Computed properties of KPb2F5 (I4/mmm)

This crystal was built from CsPb2F5 (I4/mmm) by replacing Cs by K.

How was it computed?
We optimised the atoms and lattice with plane-wave rev-vdW-DF2 in Quantum ESPRESSO, keeping the symmetry. We then ran the hybrid HSE06 (VASP) on the result. For comparison we relaxed it with r2SCAN+rVV10 (VASP).

Computing times, on virtual CPUs of a shared Intel Xeon server
Method | k-points | One run
rev-vdW-DF2 (Quantum ESPRESSO) | 6×6×6 | 2.9 min on 4 CPUs
r2SCAN+rVV10 (VASP) | 6×6×6 | not given
DD-r2SCANH (VASP) | 3×3×3 | not given
HSE06 (VASP) | 3×3×3 | not given
One run is the wall time to compute the 8-atom cell from scratch, at fixed geometry with those k-points, plus any analysis of its bands, orbitals and charges, which differs between methods. One run of DD-r2SCANH (VASP) leaves out the run for its permittivity.

A machine-learned potential finds that this structure, once disturbed, distorts and gains at least 17 meV per atom. Spin-orbit coupling is left out of the properties listed below, though the crystal holds Pb.

Where are the atoms?
The crystal is tetragonal (I4/mmm). Its primitive cell in JSON:
{"lattice_angstrom": [[-4.6339, 0.0, 0.0], [0.0, 4.6339, 0.0], [2.317, -2.317, -6.708]], "species": ["F", "F", "F", "F", "F", "K", "Pb", "Pb"], "fractional": [[0.5, 0.5, 0.0], [0.871, 0.371, 0.742], [0.129, 0.629, 0.258], [0.371, 0.871, 0.742], [0.629, 0.129, 0.258], [0.0, 0.0, 0.0], [0.6689, 0.6689, 0.3378], [0.3311, 0.3311, 0.6622]]}

What is known of its stability?
At 0 K, rev-vdW-DF2 finds no imaginary vibration at the zone centre.

What does the calculation predict?
Method | Band gap (eV) | Formation energy (eV/atom) | Volume per atom (Å³) | Bulk modulus (GPa)
rev-vdW-DF2 | 3.93 | −2.516 | 18.01 | 28
HSE06 | 5.07 | n/a | n/a | n/a
r2SCAN+rVV10 | 4.34 | −2.688 | 17.03 | 37

In rev-vdW-DF2 the gap is direct; the valence edge is mainly F p and Pb s; the conduction edge is mainly Pb p. The hybrid DD-r2SCANH in the program VASP disagrees on the band gap, giving 6.57 eV.